Crystal record: Bi2GeN (P63/mmc)

Bi2GeN was built from Sc2GeN (P63/mmc) by replacing Sc by Bi.

VASP relaxed the cell in r2SCAN, with PBE PAW potentials (N, Ge_d, Bi_d), a 520 eV cutoff, Gaussian smearing of 0.1 eV. A copy was also relaxed with PBEsol (VASP), the machine-learned potential MACE-MPA-0 and OFR2 (VASP).

Computing times, on virtual CPUs of a shared Intel Xeon server
Method | k-points | One run
r2SCAN (VASP) | 13×13×3 | not given
r2SCAN (GPAW) | 13×13×3 | 5.6 min on 8 CPUs
PBEsol (VASP) | 13×13×3 | not given
OFR2 (VASP) | 13×13×3 | not given
SCAN (VASP) | 13×13×3 | not given
MACE-MPA-0 | n/a | under 1 s on 1 CPU
One run is the wall time to compute the 8-atom cell from scratch, at fixed geometry with those k-points, plus any analysis of its bands, orbitals and charges, which differs between methods.

A machine-learned potential finds that this structure, once disturbed, distorts and gains at least 150 meV per atom. OFR2 is an orbital-free form of r2SCAN, made for metals, which takes the density's Laplacian in place of the kinetic energy density. The density of states is a broadened average over interpolated bands, and can be 20% or more from the value at the Fermi level itself.

{"space_group": "P63/mmc (No. 194)", "abc_angstrom": [3.507, 3.507, 16.093], "angles": [90, 90, 120], "sites": [["N", "2a", 0, 0, 0], ["Bi", "4f", 0.6667, 0.3333, 0.0965], ["Ge", "2c", 0.3333, 0.6667, 0.25]]}

Formation energy (eV/atom): r2SCAN gives 0.756, PBEsol gives 0.549, MACE-MPA-0 gives 0.602, OFR2 gives 0.604
Volume per atom (Å³): r2SCAN gives 21.43, PBEsol gives 20.90, MACE-MPA-0 gives 22.08, OFR2 gives 20.91
Bulk modulus (GPa): MACE-MPA-0 gives 79
Density of states at E_F (states/eV per atom): r2SCAN gives 0.38, PBEsol gives 0.40, OFR2 gives 0.40

It has no band gap in r2SCAN, and the states at the Fermi level are mainly Bi p and Ge p.

At 0 K, MACE-MPA-0 finds it unstable, with imaginary vibration at the zone centre (down to 244i cm⁻¹). In r2SCAN it is unstable against its elements.